Crystal record: MnFe4Ni3 (Pmm2)

The starting structure is that of Fe (Im-3m), with 3/8 of the Fe replaced by Ni and 1/8 of the Fe replaced by Mn in one ordered arrangement.

How was it computed?
Structure relaxed by PBEsol in our DFT code. Also run on that structure: r2SCAN (VASP) and TASK (VASP). Relaxed separately: the machine-learned potential MACE-MPA-0.

Computing times, on virtual CPUs of a shared AMD EPYC server
Method | k-points | One run
PBEsol (our DFT code) | 15×5×8 | 2 min on 2 CPUs
r2SCAN (VASP) | 15×5×8 | not given
TASK (VASP) | 15×5×8 | not given
HSEsol (our DFT code) | 12×4×7 | 2.2 min on 12 CPUs
MACE-MPA-0 | n/a | under 1 s on 1 CPU
PBEsol+DMFT (w2dynamics) | 14×8×4 | not given
One run is the wall time to compute the 8-atom cell from scratch, at fixed geometry with those k-points, plus any analysis of its bands, orbitals and charges, which differs between methods. DMFT's k-points and times are for primitive cells, which can have fewer atoms, and one run covers its bands and all the iterations of its loop.

The formation energy's elemental references include antiferromagnetic fcc Mn. TASK is a meta-GGA for band gaps, whose exchange depends strongly on the kinetic energy density, with LDA correlation. The density of states is a broadened average over interpolated bands, and can be 20% or more from the value at the Fermi level itself. The spins were started parallel, and another order may lie lower. A review of the runs doubts the volume per atom, spin moment per atom, density of states and formation energy from HSEsol (our DFT code) and HSE06 (our DFT code), as this method may have relaxed the cell to another structure than the given one.

Where are the atoms?
Orthorhombic, Pmm2 (No. 25), with a = 2.446 Å, b = 8.024 Å, c = 4.327 Å
Mn 1c (1/2, 0, 0.822)
Fe 1a (0, 0, 0.315), 2h (1/2, 0.245, 0.512), 1d (1/2, 1/2, 0.167)
Ni 2g (0, 0.249, 0.003), 1b (0, 1/2, 0.665)

What does the calculation predict?
Property | Method and value
Formation energy (eV/atom) | MACE-MPA-0 gives 0.005
Spin moment per atom (μB) | r2SCAN gives 1.99, TASK gives 2.09
Volume per atom (Å³) | MACE-MPA-0 gives 11.43
Bulk modulus (GPa) | MACE-MPA-0 gives 146
Density of states at E_F (states/eV per atom) | r2SCAN gives 0.82, TASK gives 0.75

The hybrid HSE06 in our DFT code has no result, as it relaxes the crystal to another structure. Dynamical mean-field theory (PBEsol+DMFT in w2dynamics; U = 6.6 eV and J = 0.82 eV on Fe d; U = 6 eV and J = 0.76 eV on Mn d; U = 8.5 eV and J = 0.93 eV on Ni d) describes the paramagnet at 600 K. Such results depend on U and J. The paramagnet is a bad metal, in which d electrons of Fe scatter too strongly to form quasiparticles, so it has no mass enhancement. It has unscreened d moments of up to 2.1 μB.

What is known of its stability?
At 0 K, MACE-MPA-0 finds no imaginary vibration in a supercell of 64 atoms.